Relaxed structures from a DFT study of N on O's site in Pb2ZrTiO6 (R3m)

They can include metastable forms and reference structures, such as a clean host or a free molecule. Learned potentials proposed many of the starting structures, and made any amorphous part.

A periodic cell (NO35Pb12Ti6Zr6, charge +5), relaxed in r2SCAN:
60
Lattice="5.7339 -6.621 -4.7477 -2.867 8.2762 -4.7477 5.7339 6.621 4.7477" pbc="T T T"
O 4.086 2.585 -7.678
Ti 2.77 1.688 -6.338
O 4.17 0.913 -5.343
O 2.72 3.351 -5.345
O 4.227 5.848 -5.348
O 7.072 5.672 -5.226
O 5.907 -1.806 -5.138
O 1.31 5.91 -5.12
Pb 5.976 3.438 -4.997
Pb 0.17 3.251 -4.898
Zr 5.652 0.032 -4.561
Pb 3.064 8.169 -4.562
Zr 3.026 4.858 -3.942
Zr 8.662 4.938 -3.802
Pb 0.355 6.448 -3.024
O 1.655 -0.757 -2.91
O 0.154 1.757 -2.867
O 7.127 3.823 -2.923
O 4.458 3.937 -2.864
O 1.38 4.217 -2.851
O 7.126 8.985 -2.861
O 2.846 6.719 -2.836
O 8.467 6.699 -2.849
O 1.495 9.133 -2.758
O 4.212 9.145 -2.827
Pb 5.896 -3.425 -2.588
O 4.569 -0.598 -2.642
O 5.982 1.045 -2.627
Pb 2.692 1.554 -2.562
Pb 8.621 1.738 -2.496
Pb 5.874 6.792 -2.523
N 5.736 -0.191 -2.162
Ti 0.018 3.253 -1.559
Ti 2.768 -1.732 -1.461
Ti 5.738 3.418 -1.457
Ti 8.717 -1.704 -1.447
Ti 2.974 8.3 -1.425
O 1.559 2.536 -0.638
O 7.13 7.499 -0.556
O 2.859 9.971 -0.557
O 2.793 0 -0.514
O 8.367 -0.038 -0.54
O 10.155 2.368 -0.542
O 4.389 2.58 -0.454
O 7.227 2.591 -0.539
O 5.869 5.006 -0.545
O 4.364 7.521 -0.507
O 4.256 12.444 -0.506
O 1.545 7.541 -0.419
Pb 2.855 4.674 -0.311
Pb 8.348 4.949 -0.167
Pb 0.074 0.019 -0.092
Zr 2.901 1.613 0.821
Zr 8.657 1.736 0.794
Zr 5.65 6.604 0.916
O 2.637 3.539 1.834
O 8.631 3.492 1.896
O 4.1 5.81 1.964
O 4.392 10.698 1.999
Pb 5.79 3.103 2.208

A periodic cell (NO35Pb12Ti6Zr6, charge +5), relaxed in r2SCAN:
60
Lattice="5.7339 -6.621 -4.7477 -2.867 8.2762 -4.7477 5.7339 6.621 4.7477" pbc="T T T"
O 4.155 2.544 -7.65
Ti 2.858 1.679 -6.297
O 4.203 5.931 -5.497
O 5.603 -1.574 -5.396
O 2.692 3.358 -5.331
O 4.274 1.054 -5.16
O 1.33 5.834 -5.211
O 7.116 5.794 -5.23
Pb 0.132 3.4 -4.892
Pb 5.882 3.274 -4.807
Zr 5.546 0.034 -4.077
Zr 2.982 4.958 -3.97
Zr 8.642 5.017 -3.87
O 4.394 3.963 -2.911
O 4.242 -0.876 -2.779
O 5.946 1.604 -2.785
O 1.401 4.144 -2.82
O 7.138 4.053 -2.84
O 2.896 6.649 -2.804
O 8.586 6.719 -2.767
O 7.148 9 -2.795
O 4.163 9.114 -2.837
O 1.461 8.954 -2.697
O 0.279 1.687 -2.563
Pb 2.912 1.751 -2.648
Pb 8.385 1.821 -2.634
Pb 0.315 6.495 -2.597
Pb 5.348 -3.396 -2.464
Pb 5.91 6.721 -2.42
Ti -0.159 3.395 -1.579
Ti 2.858 -1.621 -1.542
Ti 5.697 3.306 -1.475
Ti 2.944 8.399 -1.498
Ti 8.744 -1.6 -1.403
O 8.407 0.018 -0.58
O 2.641 0.052 -0.605
O 5.698 4.977 -0.564
Pb 3.147 5.404 -0.615
O 4.277 2.45 -0.532
O 7.185 2.6 -0.49
O 7.203 7.429 -0.464
O 4.351 7.478 -0.505
O 2.809 9.917 -0.477
O 4.274 12.4 -0.543
O 10.178 2.478 -0.397
O 1.554 7.323 -0.427
Pb 5.908 -0.095 -0.158
Pb 8.378 4.964 -0.173
Pb 0.074 0.048 -0.062
O 1.52 2.958 -0.049
Zr 3.022 1.397 0.834
Zr 8.605 1.651 0.805
N 1.727 3.856 0.872
Zr 5.702 6.71 0.992
O 2.624 3.46 1.731
O 7.153 5.591 1.863
O 4.004 5.783 1.876
O 4.352 10.586 1.903
O 8.579 3.347 1.977
Pb 5.987 3.361 2.199

A periodic cell (NO35Pb12Ti6Zr6, charge +1), relaxed in r2SCAN:
60
Lattice="5.7339 -6.621 -4.7477 -2.867 8.2762 -4.7477 5.7339 6.621 4.7477" pbc="T T T"
O 4.194 2.481 -7.559
Ti 2.946 1.637 -6.208
O 7.17 5.656 -5.378
O 5.572 -1.64 -5.341
O 2.789 3.287 -5.257
O 1.405 5.792 -5.275
O 4.271 0.822 -5.184
O 4.358 5.82 -5.144
Pb 5.703 -6.491 -4.784
Pb 3.009 -1.593 -4.845
Pb 5.838 3.176 -4.805
Pb 0.028 3.411 -4.808
Zr 5.913 -0.195 -3.866
Zr 2.932 4.96 -3.903
Zr 8.59 5.017 -3.901
O 8.065 -2.841 -3.019
N 7.364 -1.539 -3.022
O 7.073 4.014 -2.87
O 7.19 9.04 -2.865
O 4.22 -0.846 -2.827
O 5.707 1.605 -2.828
O 4.312 3.969 -2.813
O 1.263 4.166 -2.846
O 2.687 6.709 -2.844
O 8.528 6.725 -2.829
O 4.21 8.985 -2.839
O 1.445 9.181 -2.796
Pb 3.222 1.639 -2.593
Pb 5.524 -3.419 -2.463
Pb 8.775 1.874 -2.531
Pb 0.165 6.619 -2.497
Pb 5.872 6.801 -2.458
Ti 2.879 -1.618 -1.48
Ti 0.062 3.312 -1.534
Ti 5.798 3.342 -1.499
Ti 2.888 8.347 -1.504
Ti 8.599 -1.622 -1.399
O 8.607 0.01 -0.557
O 5.72 4.957 -0.562
O 4.257 7.372 -0.553
O 1.336 2.431 -0.54
O 4.303 2.493 -0.5
O 7.13 2.49 -0.511
O 10.013 2.488 -0.531
O 1.407 7.44 -0.526
O 7.165 7.439 -0.542
O 2.87 9.851 -0.457
O 4.319 12.394 -0.531
O 2.895 0.018 -0.447
Pb 3.162 5.146 -0.334
Pb 5.663 0.048 -0.002
Zr 2.814 1.702 0.797
Zr 8.551 1.697 0.843
Zr 5.801 6.662 0.899
O 8.635 3.407 1.925
O 4.32 5.613 1.856
O 7.233 5.7 1.946
O 5.617 8.387 1.897
O 4.267 10.638 1.894
Pb 5.789 3.552 2.241

A periodic cell (NO35Pb12Ti6Zr6, atomic moments summing to 0.7 μB), relaxed in r2SCAN:
60
Lattice="5.7339 -6.621 -4.7477 -2.867 8.2762 -4.7477 5.7339 6.621 4.7477" pbc="T T T"
O 4.203 2.423 -7.651
Ti 2.895 1.707 -6.289
O 5.809 -1.656 -5.31
O 4.278 0.843 -5.349
O 2.801 3.31 -5.327
O 4.378 5.717 -5.258
O 7.183 5.692 -5.308
O 1.46 5.836 -5.319
Pb 5.85 3.476 -4.87
Pb 0.111 3.334 -4.817
Zr 5.642 0.075 -3.96
Zr 2.932 4.98 -3.898
Zr 8.68 4.991 -3.895
O 4.199 -0.9 -2.9
O 4.408 4.017 -2.879
O 7.158 4.025 -2.898
O 1.413 4.052 -2.887
O 2.783 6.705 -2.877
O 8.531 6.711 -2.884
O 1.474 9.037 -2.869
O 4.229 8.996 -2.887
O 7.202 8.991 -2.9
N 7.225 -0.954 -2.845
O 5.853 1.686 -2.816
Pb 5.767 -3.122 -2.469
Pb 2.775 1.779 -2.482
Pb 8.489 1.803 -2.505
Pb 0.163 6.735 -2.511
Pb 5.888 6.735 -2.49
Ti 2.895 -1.608 -1.528
Ti 8.636 -1.628 -1.517
Ti -0.02 3.342 -1.517
Ti 5.714 3.33 -1.524
Ti 2.914 8.315 -1.524
O 2.856 0.011 -0.574
O 8.572 -0.002 -0.604
O 1.435 2.468 -0.589
O 4.334 2.477 -0.551
O 7.185 2.495 -0.57
O 10.058 2.496 -0.552
O 5.82 4.958 -0.585
O 1.448 7.444 -0.581
O 4.272 7.404 -0.552
O 7.16 7.474 -0.579
O 2.889 9.908 -0.564
O 4.312 12.442 -0.575
Pb 0.041 0.054 -0.074
Pb 5.713 0.062 -0.071
Pb 8.529 4.967 -0.083
Pb 2.832 5.119 -0.098
Zr 2.864 1.712 0.841
Zr 8.604 1.683 0.844
Zr 5.731 6.646 0.845
O 2.783 3.436 1.86
O 8.571 3.4 1.875
O 4.309 5.658 1.908
O 7.241 5.717 1.857
O 5.813 8.37 1.866
O 4.426 10.685 1.877
Pb 5.781 3.451 2.277

A periodic cell (NO35Pb12Ti6Zr6, atomic moments summing to 0.7 μB), relaxed in r2SCAN:
60
Lattice="5.7339 -6.621 -4.7477 -2.867 8.2762 -4.7477 5.7339 6.621 4.7477" pbc="T T T"
O 4.179 2.499 -7.563
Ti 2.847 1.642 -6.254
O 5.552 -1.653 -5.319
O 4.31 0.914 -5.301
O 2.757 3.326 -5.31
O 1.542 5.913 -5.321
O 7.331 5.883 -5.308
O 4.421 5.701 -5.233
Pb 2.934 -1.684 -4.792
Pb 5.704 3.32 -4.792
Zr 5.712 0.024 -3.905
Zr 8.594 4.942 -3.862
Zr 2.844 4.951 -3.862
O 3.074 -3.221 -2.851
O 4.167 -0.755 -2.872
O 5.766 1.772 -2.875
O 1.251 4.197 -2.857
O 6.995 4.195 -2.856
O 1.47 8.941 -2.867
N 7.244 -0.991 -2.81
O 4.295 3.996 -2.835
O 2.965 6.707 -2.85
O 8.671 6.704 -2.841
O 7.221 9.012 -2.845
O 4.184 9.119 -2.8
Pb 5.587 -3.383 -2.459
Pb -0.013 6.615 -2.467
Pb 2.966 1.64 -2.441
Pb 8.7 1.642 -2.438
Pb 5.715 6.563 -2.431
Ti 2.823 -1.671 -1.485
Ti 8.596 -1.683 -1.46
Ti 0.013 3.292 -1.486
Ti 5.747 3.29 -1.487
Ti 2.876 8.242 -1.487
O 7.217 2.542 -0.552
O 1.466 7.339 -0.551
O 2.747 9.912 -0.551
O 2.836 -0.005 -0.549
O 8.652 -0.03 -0.478
O 4.363 2.384 -0.545
O 10.089 2.395 -0.539
O 1.482 2.605 -0.512
O 5.632 4.952 -0.542
O 7.195 7.375 -0.532
O 4.318 7.51 -0.512
O 4.449 12.295 -0.464
Pb 5.644 -0.048 -0.066
Pb 11.34 -0.047 -0.063
Pb 2.862 4.923 -0.019
Pb 5.692 9.895 -0.03
Zr 2.824 1.621 0.891
Zr 8.551 1.622 0.89
Zr 5.762 6.591 0.896
O 3.115 3.346 1.942
O 7.193 5.617 1.947
O 4.146 5.867 1.899
O 5.815 8.352 1.917
O 4.284 10.55 1.905
Pb 5.606 3.233 2.287

A periodic cell (NO35Pb12Ti6Zr6, charge +4, atomic moments summing to 0.8 μB), relaxed in r2SCAN:
60
Lattice="5.7339 -6.621 -4.7477 -2.867 8.2762 -4.7477 5.7339 6.621 4.7477" pbc="T T T"
O 4.147 2.484 -7.627
Ti 2.878 1.683 -6.304
O 4.179 5.94 -5.486
O 5.588 -1.57 -5.404
O 2.703 3.331 -5.303
O 1.298 5.833 -5.191
O 7.102 5.785 -5.225
O 4.263 1.025 -5.145
Pb 0.162 3.404 -4.874
Pb 5.904 3.262 -4.816
Zr 5.557 0.023 -4.073
Zr 2.992 4.97 -3.973
Zr 8.66 4.997 -3.865
O 4.405 3.976 -2.911
O 4.149 9.107 -2.853
O 4.262 -0.895 -2.767
O 5.964 1.597 -2.798
O 7.147 4.039 -2.849
O 1.409 4.142 -2.835
O 2.858 6.678 -2.841
O 8.559 6.692 -2.759
O 7.137 8.979 -2.792
O 1.435 8.997 -2.706
O 0.286 1.688 -2.567
Pb 2.89 1.768 -2.637
Pb 8.424 1.804 -2.6
Pb 0.328 6.523 -2.616
Pb 5.396 -3.401 -2.486
Pb 5.922 6.723 -2.423
Ti 2.865 -1.612 -1.536
Ti 5.716 3.296 -1.487
Ti -0.133 3.392 -1.543
Ti 2.938 8.379 -1.504
Ti 8.739 -1.63 -1.426
O 8.401 0.009 -0.595
O 2.638 0.079 -0.596
O 4.311 2.439 -0.551
O 5.735 4.962 -0.557
Pb 3.147 5.326 -0.602
O 7.198 2.584 -0.505
O 1.542 7.317 -0.455
O 7.187 7.422 -0.468
O 4.346 7.49 -0.515
O 2.805 9.918 -0.493
O 4.248 12.442 -0.538
O 10.137 2.478 -0.425
Pb 5.892 -0.078 -0.158
Pb 8.366 4.974 -0.171
Pb 0.092 0.012 -0.073
O 1.493 2.984 -0.06
Zr 2.989 1.486 0.839
Zr 8.605 1.645 0.812
N 1.699 3.942 0.915
Zr 5.702 6.717 0.977
O 2.654 3.463 1.786
O 7.161 5.618 1.862
O 4.017 5.803 1.877
O 4.372 10.584 1.9
O 8.528 3.348 1.978
Pb 5.99 3.357 2.199

A periodic cell (NO77Pb26Ti13Zr13, charge -1), relaxed in r2SCAN:
130
Lattice="11.4679 -3.3105 4.7477 8.6009 1.6552 -9.4954 2.867 8.2762 9.4954" pbc="T T T"
O 9.94 2.468 -7.629
Ti 8.578 1.665 -6.25
O 12.899 0.83 -5.322
O 15.76 0.831 -5.328
O 7.163 0.862 -5.306
O 10.042 0.867 -5.331
O 8.588 3.337 -5.327
Pb 11.466 3.305 -4.785
Zr 11.434 0.007 -3.883
Zr 17.195 0.025 -3.874
Zr 8.598 4.98 -3.87
O 12.966 -0.868 -2.884
O 15.665 -0.841 -2.878
O 18.722 -0.846 -2.88
O 5.739 1.777 -2.865
O 11.466 1.77 -2.891
O 17.202 1.771 -2.872
O 7.068 4.109 -2.886
O 10.107 4.088 -2.874
O 12.793 4.112 -2.888
Pb 8.606 1.681 -2.433
Pb 14.334 1.683 -2.445
Pb 11.467 6.63 -2.433
Ti 14.314 -1.626 -1.511
Ti 5.719 3.336 -1.51
Ti 11.459 3.329 -1.503
Ti 17.194 3.323 -1.507
O 2.855 0.024 -0.58
O 8.573 0.02 -0.583
O 14.319 0.018 -0.579
O 4.294 2.496 -0.577
O 7.169 2.538 -0.556
O 10.052 2.456 -0.581
O 12.909 2.496 -0.591
O 15.768 2.481 -0.575
O 18.638 2.504 -0.577
O 11.495 4.982 -0.58
O 17.195 4.982 -0.581
O 10.025 7.461 -0.571
O 12.892 7.472 -0.586
Pb 5.723 0.01 -0.021
Pb 11.461 0.027 -0.035
Pb 17.196 0.027 -0.038
Pb 8.515 5.028 -0.009
Pb 14.33 4.985 -0.038
Zr 2.868 1.68 0.881
Zr 8.587 1.666 0.872
Zr 14.315 1.679 0.876
Zr 11.464 6.649 0.868
O 11.472 -1.55 1.873
O 4.367 0.76 1.872
O 7.081 0.778 1.877
O 10.112 0.763 1.859
O 12.818 0.765 1.868
O 15.835 0.781 1.86
O 2.859 3.429 1.875
O 8.713 3.374 1.917
O 14.368 3.432 1.862
O 20.078 3.427 1.862
N 7.249 5.707 1.893
O 10.013 5.735 1.903
O 12.996 5.767 1.86
O 15.681 5.767 1.858
O 18.715 5.754 1.861
O 11.482 8.402 1.871
Pb 8.583 -1.62 2.316
Pb 14.314 -1.624 2.312
Pb 11.327 3.394 2.302
Pb 17.165 3.355 2.295
Pb 5.738 3.525 2.272
Pb 8.501 8.251 2.298
Pb 14.341 8.299 2.309
Ti 5.724 0.05 3.249
Ti 11.461 0.023 3.243
Ti 8.518 5.028 3.199
Ti 14.313 4.983 3.239
Ti 20.064 4.989 3.236
O 17.166 1.685 4.143
O 15.766 4.168 4.145
O 10.025 -0.826 4.164
O 12.9 -0.811 4.17
O 5.709 1.648 4.214
O 11.456 1.655 4.185
O 7.208 4.092 4.223
O 18.628 4.147 4.15
O 4.329 4.2 4.153
O 10.096 4.165 4.184
O 12.927 4.153 4.199
O 8.653 6.648 4.205
O 14.337 6.649 4.162
O 20.06 6.634 4.174
Pb 11.469 -3.276 4.718
Pb 8.584 1.726 4.704
Pb 14.314 1.696 4.704
Pb 11.373 6.584 4.683
Pb 5.689 6.659 4.711
Pb 17.174 6.694 4.693
Zr 5.722 3.33 5.618
Zr 11.446 3.327 5.61
Zr 17.192 3.355 5.615
Zr 8.591 8.304 5.626
O 7.226 2.435 6.635
O 12.982 2.447 6.622
O 15.665 2.443 6.594
O 9.926 2.461 6.621
O 5.729 5.085 6.619
O 11.469 5.081 6.625
O 17.212 5.105 6.613
O 4.374 7.412 6.606
O 7.068 7.424 6.615
O 10.105 7.406 6.619
O 12.806 7.418 6.637
Pb 8.587 4.981 7.049
Pb 11.459 -0.002 7.057
Pb 14.291 5.009 7.052
Ti 14.311 1.682 7.981
Ti 5.729 6.645 7.986
Ti 11.451 6.642 7.981
O 12.905 0.842 8.926
O 14.326 3.337 8.908
O 7.163 5.818 8.914
O 10.022 5.802 8.91
O 12.89 5.812 8.918
O 15.755 5.808 8.913
O 18.622 5.797 8.911
Pb 11.45 3.322 9.461
Zr 8.595 4.987 10.364
Zr 14.316 4.989 10.366
O 12.807 4.102 11.365
O 8.604 6.73 11.361

A periodic cell (NO77Pb26Ti13Zr13, charge +1), relaxed in r2SCAN:
130
Lattice="11.4679 -3.3105 4.7477 8.6009 1.6552 -9.4954 2.867 8.2762 9.4954" pbc="T T T"
O 9.965 2.476 -7.582
Ti 8.508 1.658 -6.239
O 12.876 0.815 -5.33
O 15.711 0.762 -5.323
O 7.143 0.858 -5.284
O 10.009 0.852 -5.327
O 8.57 3.318 -5.304
Pb 11.364 3.293 -4.779
Zr 17.129 -0.056 -3.909
Zr 11.348 0.005 -3.897
Zr 8.501 4.98 -3.862
O 15.66 -0.927 -2.902
O 18.741 -0.789 -2.872
O 12.983 -0.738 -2.902
O 17.205 1.731 -2.878
O 5.684 1.764 -2.899
O 11.472 1.775 -2.9
O 10.081 4.098 -2.886
O 12.777 4.116 -2.865
O 7.079 4.028 -2.842
Pb 14.132 1.576 -2.522
Pb 8.422 1.718 -2.464
Pb 11.406 6.586 -2.45
Ti 14.282 -1.696 -1.544
Ti 5.656 3.345 -1.507
Ti 11.376 3.309 -1.509
Ti 17.127 3.3 -1.515
O 14.378 0.003 -0.615
O 18.579 2.44 -0.566
O 4.266 2.461 -0.608
O 7.125 2.474 -0.555
O 9.993 2.474 -0.584
O 12.857 2.466 -0.603
O 11.444 4.962 -0.558
O 17.254 4.955 -0.56
O 12.868 7.444 -0.563
O 10.057 7.484 -0.611
O 2.847 0.004 -0.518
O 8.621 -0.029 -0.521
O 15.761 2.538 -0.525
Pb 11.351 -0.06 -0.082
Pb 5.622 -0.012 -0.065
Pb 17.116 -0.05 -0.065
Pb 14.19 4.943 -0.085
Pb 8.432 4.918 -0.033
Zr 14.231 1.6 0.796
Zr 8.54 1.631 0.876
Zr 2.811 1.687 0.878
Zr 11.37 6.621 0.861
Zr 17.118 6.623 0.865
O 14.319 3.374 1.832
O 3.057 3.551 1.806
O 12.943 5.764 1.85
O 18.749 5.844 1.848
O 11.403 -1.576 1.886
O 7.081 0.731 1.903
O 12.813 0.73 1.875
O 4.365 0.806 1.877
O 10.135 0.835 1.889
O 15.85 0.861 1.858
O 8.65 3.388 1.891
O 20.021 3.428 1.864
O 15.672 5.664 1.858
O 9.807 5.833 1.86
N 7.2 5.852 1.948
O 11.478 8.399 1.857
Pb 16.831 3.273 2.052
Pb 8.447 -1.708 2.241
Pb 14.294 -1.763 2.299
Pb 5.611 3.215 2.25
Pb 11.326 3.217 2.283
O 5.749 5.618 2.255
Pb 8.429 8.113 2.273
Pb 14.181 8.349 2.267
Ti 11.387 -0.062 3.208
Ti 5.677 0.004 3.233
Ti 14.209 5.003 3.208
Ti 20.079 4.977 3.17
Ti 8.556 4.923 3.28
O 4.276 4.131 4.149
O 15.649 4.081 4.133
O 20.173 6.65 4.126
O 10.011 -0.756 4.218
O 12.903 -0.782 4.19
O 5.739 1.612 4.228
O 11.572 1.653 4.17
O 17.156 1.655 4.194
O 7.167 4.136 4.209
O 10.071 4.1 4.183
O 12.862 4.156 4.152
O 18.7 4.224 4.207
O 14.331 6.627 4.164
O 8.708 6.577 4.288
Pb 14.073 1.549 4.44
Pb 5.619 6.562 4.624
Pb 17.05 6.798 4.642
Pb 8.531 1.632 4.718
Pb 11.294 6.564 4.693
Pb 22.876 6.578 4.681
Zr 17.201 3.508 5.333
Zr 5.672 3.302 5.61
Zr 11.465 3.285 5.629
Zr 8.533 8.249 5.627
O 9.996 2.379 6.622
O 7.268 2.486 6.624
O 13.194 2.536 6.556
O 5.717 5.067 6.635
O 11.453 5.055 6.61
O 17.037 5.115 6.566
O 4.363 7.45 6.664
O 7.081 7.437 6.725
O 12.828 7.361 6.674
O 10.126 7.453 6.652
Pb 11.177 -0.13 6.986
Pb 8.473 4.934 7.035
Pb 14.165 5.042 7.007
Ti 14.193 1.581 8.022
Ti 5.673 6.61 7.983
Ti 11.39 6.638 7.992
O 14.52 3.302 8.822
O 12.86 5.745 8.913
O 18.566 5.722 8.907
O 7.129 5.77 8.928
O 10 5.797 8.922
O 15.7 5.891 8.919
O 12.868 0.856 8.959
Pb 11.312 3.354 9.417
Zr 14.309 4.942 10.33
O 12.83 4.026 11.302
O 8.562 6.717 11.359

A periodic cell (NO77Pb26Ti13Zr13, charge +3, atomic moments summing to 1.5 μB), relaxed in r2SCAN:
130
Lattice="11.4679 -3.3105 4.7477 8.6009 1.6552 -9.4954 2.867 8.2762 9.4954" pbc="T T T"
O 9.908 2.499 -7.599
Ti 8.609 1.614 -6.262
O 12.924 0.746 -5.32
O 7.151 0.783 -5.35
O 15.76 0.786 -5.328
O 10.023 0.852 -5.314
O 8.498 3.297 -5.324
Pb 11.568 3.275 -4.797
Zr 11.448 -0.008 -3.878
Zr 17.209 -0.028 -3.905
Zr 8.646 4.9 -3.915
O 12.976 -0.908 -2.91
O 18.703 -0.89 -2.875
O 15.656 -0.838 -2.903
O 17.237 1.736 -2.87
O 5.793 1.752 -2.903
O 11.49 1.756 -2.866
O 10.148 4.105 -2.885
O 12.838 4.111 -2.842
O 7.077 4.191 -2.832
Pb 11.571 6.538 -2.472
Pb 8.564 1.536 -2.449
Pb 14.356 1.603 -2.449
Ti 14.335 -1.724 -1.551
Ti 5.731 3.31 -1.478
Ti 11.504 3.273 -1.526
Ti 17.205 3.308 -1.528
O 8.576 0.014 -0.552
O 14.298 0.004 -0.596
O 4.319 2.462 -0.572
O 7.191 2.51 -0.587
O 12.876 2.485 -0.552
O 15.741 2.523 -0.581
O 9.985 2.564 -0.565
O 11.413 4.967 -0.569
O 17.185 4.972 -0.573
O 10.117 7.523 -0.636
O 2.849 -0.003 -0.534
O 18.546 2.507 -0.47
O 12.933 7.401 -0.53
Pb 8.681 4.714 -0.29
Pb 5.713 -0.09 -0.078
Pb 11.583 -0.097 -0.083
Pb 17.215 -0.123 -0.081
Pb 14.27 4.945 -0.076
Zr 14.384 1.622 0.84
Zr 2.863 1.632 0.898
Zr 8.64 1.614 0.871
Zr 11.34 6.57 0.87
Zr 17.169 6.579 0.89
O 14.207 3.411 1.85
O 20.031 3.402 1.823
O 2.9 3.455 1.846
O 8.4 3.509 1.803
O 9.688 5.835 1.831
O 11.49 -1.554 1.867
O 4.384 0.76 1.895
O 7.075 0.836 1.896
O 10.132 0.834 1.927
O 12.813 0.831 1.86
O 15.892 0.817 1.891
Pb 17.446 3.088 1.918
O 18.713 5.743 1.866
O 12.887 5.761 1.868
O 15.575 5.816 1.852
O 11.479 8.365 1.853
Pb 8.579 -1.748 2.242
Pb 5.86 3.002 2.205
Pb 11.656 3.109 2.223
Pb 14.243 8.169 2.247
Pb 14.386 -1.778 2.304
N 5.667 5.579 2.302
Pb 8.606 8.303 2.295
Ti 5.721 -0.056 3.23
Ti 11.455 -0.073 3.209
Ti 14.238 4.983 3.176
Ti 20.161 4.985 3.166
Ti 8.705 4.855 3.298
O 7.163 4.103 4.138
O 12.838 4.18 4.146
O 8.409 6.59 4.106
O 14.199 6.641 4.149
O 20.103 6.635 4.13
O 10.064 -0.812 4.201
O 12.957 -0.772 4.173
O 5.699 1.599 4.208
O 11.6 1.642 4.189
O 17.254 1.657 4.243
O 10.022 4.111 4.241
O 18.766 4.121 4.161
O 15.65 4.202 4.188
O 4.193 4.091 4.251
Pb 14.169 1.457 4.546
Pb 8.622 1.614 4.724
Pb 11.556 6.56 4.703
Pb 17.196 6.827 4.658
Pb 5.828 6.623 4.755
Zr 17.193 3.562 5.171
Zr 5.757 3.311 5.574
Zr 11.532 3.259 5.634
Zr 8.624 8.235 5.607
O 7.297 2.445 6.582
O 10.017 2.399 6.65
O 13.175 2.524 6.564
O 11.55 5.047 6.634
O 17.289 5.026 6.596
O 5.776 5.061 6.639
O 10.105 7.367 6.636
O 12.783 7.437 6.624
O 7.063 7.474 6.644
O 4.361 7.394 6.696
O 15.897 2.456 6.773
Pb 11.352 -0.176 6.98
Pb 14.23 4.939 7.033
Pb 8.579 4.931 7.064
Ti 14.249 1.555 8.046
Ti 5.716 6.592 8.026
Ti 11.46 6.589 8.006
O 12.807 0.822 8.878
O 14.322 3.293 8.911
O 7.218 5.842 8.914
O 10.056 5.771 8.938
O 12.927 5.823 8.918
O 15.781 5.804 8.934
O 18.656 5.85 8.92
Pb 11.444 3.295 9.406
Pb 2.877 8.189 9.423
Zr 14.372 4.914 10.337
O 12.78 4.132 11.31
O 8.658 6.717 11.354

A periodic cell (NO77Pb26Ti13Zr13, atomic moments summing to 0.7 μB), relaxed in r2SCAN:
130
Lattice="11.4679 -3.3105 4.7477 8.6009 1.6552 -9.4954 2.867 8.2762 9.4954" pbc="T T T"
O 9.91 2.478 -7.611
Ti 8.615 1.621 -6.24
O 7.211 0.711 -5.324
O 12.944 0.723 -5.312
O 15.8 0.836 -5.31
O 10.08 0.854 -5.31
O 8.527 3.265 -5.304
Pb 11.48 3.255 -4.772
Zr 11.476 -0.042 -3.865
Zr 17.216 -0.021 -3.866
Zr 8.615 4.923 -3.858
O 12.957 -1.008 -2.878
O 18.673 -1.007 -2.865
O 15.657 -0.864 -2.88
O 5.83 1.715 -2.868
O 11.553 1.707 -2.867
O 10.084 3.968 -2.86
O 7.045 4.128 -2.865
O 12.771 4.115 -2.878
O 17.282 1.708 -2.847
Pb 8.622 1.632 -2.431
Pb 14.358 1.648 -2.431
Pb 11.484 6.586 -2.424
Ti 14.337 -1.684 -1.497
Ti 5.74 3.272 -1.492
Ti 11.473 3.276 -1.488
Ti 17.206 3.276 -1.49
O 2.801 -0.036 -0.559
O 8.533 -0.031 -0.571
O 14.281 -0.04 -0.572
O 4.342 2.372 -0.57
O 10.088 2.364 -0.562
O 7.207 2.508 -0.561
O 12.953 2.5 -0.572
O 18.69 2.511 -0.568
O 11.438 4.928 -0.567
O 17.146 4.928 -0.562
O 12.942 7.355 -0.562
O 10.072 7.461 -0.56
O 15.818 2.378 -0.548
Pb 5.746 -0.037 -0.028
Pb 11.46 -0.024 -0.023
Pb 17.207 -0.021 -0.026
Pb 14.334 4.925 -0.033
Pb 8.569 5.001 -0.005
Zr 2.877 1.619 0.886
Zr 8.6 1.63 0.885
Zr 14.336 1.616 0.888
Zr 11.469 6.583 0.89
Zr 17.203 6.588 0.882
O 11.54 -1.598 1.887
O 4.35 0.663 1.882
O 10.085 0.674 1.879
O 15.818 0.665 1.881
O 7.05 0.803 1.882
O 12.785 0.789 1.88
O 2.994 3.372 1.881
O 8.698 3.361 1.908
O 14.42 3.369 1.877
O 20.157 3.374 1.872
N 7.18 5.551 1.921
O 12.948 5.624 1.884
O 18.68 5.637 1.882
O 9.943 5.765 1.906
O 15.633 5.789 1.862
O 11.573 8.34 1.878
Pb 8.619 -1.692 2.313
Pb 14.336 -1.689 2.319
Pb 5.716 3.302 2.339
Pb 11.444 3.293 2.319
Pb 17.214 3.273 2.29
Pb 14.342 8.242 2.309
Pb 8.62 8.313 2.309
Ti 14.32 4.935 3.241
Ti 5.742 -0.035 3.251
Ti 11.472 -0.034 3.254
Ti 8.599 4.916 3.283
Ti 20.073 4.931 3.253
O 15.817 4.182 4.141
O 10.071 -0.931 4.184
O 12.94 -0.809 4.187
O 5.661 1.62 4.18
O 11.414 1.609 4.185
O 17.122 1.614 4.187
O 12.967 4.026 4.208
O 18.675 4.032 4.172
O 10.128 4.144 4.188
O 4.383 4.194 4.155
O 8.505 6.575 4.176
O 14.26 6.589 4.173
O 20.002 6.581 4.182
O 7.273 3.966 4.263
Pb 8.594 1.649 4.715
Pb 14.303 1.613 4.701
Pb 5.731 6.593 4.698
Pb 11.468 6.582 4.715
Pb 17.226 6.625 4.702
Zr 5.743 3.277 5.643
Zr 11.466 3.273 5.638
Zr 17.131 3.309 5.591
Zr 8.602 8.247 5.628
O 12.912 2.27 6.646
O 9.891 2.464 6.619
O 15.571 2.516 6.597
O 5.809 5.029 6.635
O 11.566 5.019 6.644
O 17.31 5.003 6.64
O 4.345 7.296 6.636
O 10.079 7.273 6.616
O 7.045 7.437 6.626
O 12.779 7.429 6.627
O 7.189 2.294 6.656
Pb 11.472 -0.019 7.066
Pb 14.323 4.945 7.065
Pb 8.611 4.956 7.067
Ti 14.328 1.627 7.992
Ti 5.738 6.588 7.999
Ti 11.473 6.59 8.004
O 12.958 0.71 8.935
O 14.256 3.272 8.931
O 10.072 5.703 8.932
O 15.813 5.689 8.931
O 7.214 5.82 8.921
O 12.939 5.825 8.937
O 18.687 5.823 8.921
Pb 11.466 3.275 9.471
Pb 2.89 8.241 9.467
Zr 14.338 4.931 10.382
O 12.775 4.124 11.378
O 8.682 6.682 11.378
